Relaxed structures: Ca2MnPd9

One point defect at a time was put into Ca2MnPd9: Pd-on-Ca antisite; Ca-on-Pd antisite (site 2 of 4). The perfect cell has 24 atoms. Its lattice was held, and the atoms relaxed.

A neutral Pd-on-Ca antisite in Ca2MnPd9 (P4/mmm), 24-atom cell, spin-polarized, relaxed in r2SCAN:
{"group": "I4mm", "cell": {"a": 5.713, "c": 24.041}, "sites": [["Ca", "2a", 0, 0, 0.3351], ["Ca", "2a", 0, 0, 0.6641], ["Ca", "2a", 0, 0, 0.8343], ["Mn", "2a", 0, 0, 0], ["Mn", "2a", 0, 0, 0.5031], ["Pd", "2a", 0, 0, 0.1629], ["Pd", "4b", 0, 0.5, 0.0015], ["Pd", "4b", 0, 0.5, 0.1631], ["Pd", "4b", 0, 0.5, 0.3354], ["Pd", "8c", 0.2445, 0.2445, 0.2465], ["Pd", "8c", 0.2446, 0.2446, 0.0795], ["Pd", "8c", 0.2494, 0.2494, 0.4241]]}

A neutral Pd-on-Ca antisite in Ca2MnPd9 (P4/mmm), 24-atom cell, spin-polarized, relaxed in PBEsol:
{"group": "I4mm", "cell": {"a": 5.651, "c": 23.763}, "sites": [["Ca", "2a", 0, 0, 0.3353], ["Ca", "2a", 0, 0, 0.664], ["Ca", "2a", 0, 0, 0.8345], ["Mn", "2a", 0, 0, 0.503], ["Mn", "2a", 0, 0, 0.9999], ["Pd", "2a", 0, 0, 0.1629], ["Pd", "4b", 0, 0.5, 0.0015], ["Pd", "4b", 0, 0.5, 0.163], ["Pd", "4b", 0, 0.5, 0.3355], ["Pd", "8c", 0.2445, 0.2445, 0.2465], ["Pd", "8c", 0.2449, 0.2449, 0.0791], ["Pd", "8c", 0.2494, 0.2494, 0.4244]]}

A neutral Ca-on-Pd antisite (site 2 of 4) in Ca2MnPd9 (P4/mmm), 24-atom cell, spin-polarized, relaxed in r2SCAN:
{"group": "Fmmm", "cell": {"a": 8.079, "b": 8.079, "c": 24.041}, "sites": [["Ca", "4a", 0, 0, 0], ["Ca", "16n", 0.2312, 0, 0.4078], ["Mn", "8d", 0.25, 0, 0.25], ["Pd", "4b", 0, 0, 0.5], ["Pd", "8c", 0, 0.25, 0.25], ["Pd", "8e", 0.25, 0.25, 0], ["Pd", "8i", 0, 0, 0.1729], ["Pd", "8i", 0, 0, 0.323], ["Pd", "16j", 0.25, 0.25, 0.1746], ["Pd", "16m", 0, 0.241, 0.0879]]}

A neutral Ca-on-Pd antisite (site 2 of 4) in Ca2MnPd9 (P4/mmm), 24-atom cell, spin-polarized, relaxed in PBEsol:
{"group": "Fmmm", "cell": {"a": 7.992, "b": 7.992, "c": 23.763}, "sites": [["Ca", "4a", 0, 0, 0], ["Ca", "16n", 0.2332, 0, 0.4084], ["Mn", "8d", 0.25, 0, 0.25], ["Pd", "4b", 0, 0, 0.5], ["Pd", "8c", 0, 0.25, 0.25], ["Pd", "8e", 0.25, 0.25, 0], ["Pd", "8i", 0, 0, 0.1735], ["Pd", "8i", 0, 0, 0.323], ["Pd", "16j", 0.25, 0.25, 0.175], ["Pd", "16m", 0, 0.2431, 0.0884]]}
